Relaxed structures: Si

Biaxial strain was applied to pure Si in the (010) plane. Positive strain is tensile. The atoms and the rest of the lattice relaxed, so that the only stress is the imposed one.

Si (C2/m), relaxed in HSE06 (our DFT code):
{"group": "C2/m", "cell": {"a": 13.843, "b": 3.843, "c": 6.33, "beta": 96.86}, "sites": [["Si", "4i", 0.0557, 0, 0.8743], ["Si", "4i", 0.0592, 0.5, 0.6536], ["Si", "4i", 0.2129, 0, 0.0572], ["Si", "4i", 0.227, 0.5, 0.5856]]}

Si (C2/m), +1.2% biaxial strain in the (010) plane, relaxed in HSE06 (our DFT code):
{"group": "C2/m", "cell": {"a": 14.009, "b": 3.823, "c": 6.406, "beta": 96.86}, "sites": [["Si", "4i", 0.0564, 0, 0.8761], ["Si", "4i", 0.0596, 0.5, 0.6535], ["Si", "4i", 0.213, 0, 0.058], ["Si", "4i", 0.2268, 0.5, 0.5866]]}

Si (C2/m), +1.2% biaxial strain in the (010) plane, relaxed in PBEsol (our DFT code):
{"group": "C2/m", "cell": {"a": 13.963, "b": 3.822, "c": 6.398, "beta": 96.73}, "sites": [["Si", "4i", 0.056, 0, 0.8752], ["Si", "4i", 0.0594, 0.5, 0.6532], ["Si", "4i", 0.2126, 0, 0.0578], ["Si", "4i", 0.2269, 0.5, 0.5867]]}

Si (C2/m), +1.2% biaxial strain in the (010) plane, relaxed in r2SCAN (our DFT code):
{"group": "C2/m", "cell": {"a": 14.006, "b": 3.831, "c": 6.411, "beta": 96.78}, "sites": [["Si", "4i", 0.0562, 0, 0.8759], ["Si", "4i", 0.0593, 0.5, 0.6534], ["Si", "4i", 0.2129, 0, 0.0581], ["Si", "4i", 0.227, 0.5, 0.5865]]}

Si (C2/m), +1.2% biaxial strain in the (010) plane, relaxed in LDA (CP2K):
{"group": "C2/m", "cell": {"a": 13.849, "b": 3.79, "c": 6.35, "beta": 96.7}, "sites": [["Si", "4i", 0.056, 0, 0.8753], ["Si", "4i", 0.0592, 0.5, 0.6531], ["Si", "4i", 0.2126, 0, 0.0581], ["Si", "4i", 0.227, 0.5, 0.5866]]}

Si (C2/m), +2.4% biaxial strain in the (010) plane, relaxed in HSE06 (our DFT code):
{"group": "C2/m", "cell": {"a": 14.175, "b": 3.805, "c": 6.482, "beta": 96.86}, "sites": [["Si", "4i", 0.0569, 0, 0.8777], ["Si", "4i", 0.0599, 0.5, 0.6535], ["Si", "4i", 0.2131, 0, 0.0587], ["Si", "4i", 0.2268, 0.5, 0.5875]]}

Si (C2/m), +2.4% biaxial strain in the (010) plane, relaxed in PBEsol (our DFT code):
{"group": "C2/m", "cell": {"a": 14.128, "b": 3.802, "c": 6.474, "beta": 96.73}, "sites": [["Si", "4i", 0.0566, 0, 0.877], ["Si", "4i", 0.0597, 0.5, 0.6532], ["Si", "4i", 0.2127, 0, 0.0586], ["Si", "4i", 0.2268, 0.5, 0.5877]]}

Si (C2/m), +2.4% biaxial strain in the (010) plane, relaxed in r2SCAN (our DFT code):
{"group": "C2/m", "cell": {"a": 14.172, "b": 3.813, "c": 6.487, "beta": 96.78}, "sites": [["Si", "4i", 0.0568, 0, 0.8775], ["Si", "4i", 0.0597, 0.5, 0.6535], ["Si", "4i", 0.213, 0, 0.0588], ["Si", "4i", 0.2269, 0.5, 0.5874]]}

Si (C2/m), +2.4% biaxial strain in the (010) plane, relaxed in LDA (CP2K):
{"group": "C2/m", "cell": {"a": 14.013, "b": 3.772, "c": 6.426, "beta": 96.7}, "sites": [["Si", "4i", 0.0566, 0, 0.877], ["Si", "4i", 0.0596, 0.5, 0.6532], ["Si", "4i", 0.2127, 0, 0.0589], ["Si", "4i", 0.2269, 0.5, 0.5876]]}

Si (C2/m), +3.6% biaxial strain in the (010) plane, relaxed in HSE06 (our DFT code):
{"group": "C2/m", "cell": {"a": 14.342, "b": 3.79, "c": 6.558, "beta": 96.86}, "sites": [["Si", "4i", 0.0575, 0, 0.8791], ["Si", "4i", 0.0603, 0.5, 0.6538], ["Si", "4i", 0.2132, 0, 0.0592], ["Si", "4i", 0.2268, 0.5, 0.5884]]}

Si (C2/m), +3.6% biaxial strain in the (010) plane, relaxed in PBEsol (our DFT code):
{"group": "C2/m", "cell": {"a": 14.294, "b": 3.786, "c": 6.55, "beta": 96.73}, "sites": [["Si", "4i", 0.0572, 0, 0.8785], ["Si", "4i", 0.0602, 0.5, 0.6535], ["Si", "4i", 0.2129, 0, 0.0592], ["Si", "4i", 0.2268, 0.5, 0.5885]]}

Si (C2/m), +3.6% biaxial strain in the (010) plane, relaxed in r2SCAN (our DFT code):
{"group": "C2/m", "cell": {"a": 14.338, "b": 3.799, "c": 6.563, "beta": 96.78}, "sites": [["Si", "4i", 0.0574, 0, 0.8789], ["Si", "4i", 0.0601, 0.5, 0.6539], ["Si", "4i", 0.2131, 0, 0.0593], ["Si", "4i", 0.2269, 0.5, 0.5882]]}

Si (C2/m), +3.6% biaxial strain in the (010) plane, relaxed in LDA (CP2K):
{"group": "C2/m", "cell": {"a": 14.177, "b": 3.757, "c": 6.501, "beta": 96.7}, "sites": [["Si", "4i", 0.0571, 0, 0.8785], ["Si", "4i", 0.06, 0.5, 0.6534], ["Si", "4i", 0.2128, 0, 0.0595], ["Si", "4i", 0.2268, 0.5, 0.5884]]}

Si (C2/m), +3.6% biaxial strain in the (010) plane, other dimensions held, relaxed in HSE06 (our DFT code):
{"group": "C2/m", "cell": {"a": 14.342, "b": 3.843, "c": 6.558, "beta": 96.86}, "sites": [["Si", "4i", 0.0575, 0, 0.8784], ["Si", "4i", 0.0603, 0.5, 0.6544], ["Si", "4i", 0.2135, 0, 0.0586], ["Si", "4i", 0.227, 0.5, 0.5879]]}

Si (C2/m), +3.6% biaxial strain in the (010) plane, other dimensions held, relaxed in PBEsol (our DFT code):
{"group": "C2/m", "cell": {"a": 14.294, "b": 3.845, "c": 6.55, "beta": 96.73}, "sites": [["Si", "4i", 0.0572, 0, 0.8777], ["Si", "4i", 0.0601, 0.5, 0.6542], ["Si", "4i", 0.2133, 0, 0.0585], ["Si", "4i", 0.227, 0.5, 0.588]]}

Si (C2/m), +3.6% biaxial strain in the (010) plane, other dimensions held, relaxed in r2SCAN (our DFT code):
{"group": "C2/m", "cell": {"a": 14.338, "b": 3.851, "c": 6.563, "beta": 96.78}, "sites": [["Si", "4i", 0.0574, 0, 0.8782], ["Si", "4i", 0.0601, 0.5, 0.6544], ["Si", "4i", 0.2134, 0, 0.0587], ["Si", "4i", 0.2271, 0.5, 0.5878]]}

Si (C2/m), +3.6% biaxial strain in the (010) plane, other dimensions held, relaxed in LDA (CP2K):
{"group": "C2/m", "cell": {"a": 14.177, "b": 3.812, "c": 6.501, "beta": 96.7}, "sites": [["Si", "4i", 0.0571, 0, 0.8777], ["Si", "4i", 0.06, 0.5, 0.654], ["Si", "4i", 0.2132, 0, 0.0587], ["Si", "4i", 0.2271, 0.5, 0.5879]]}
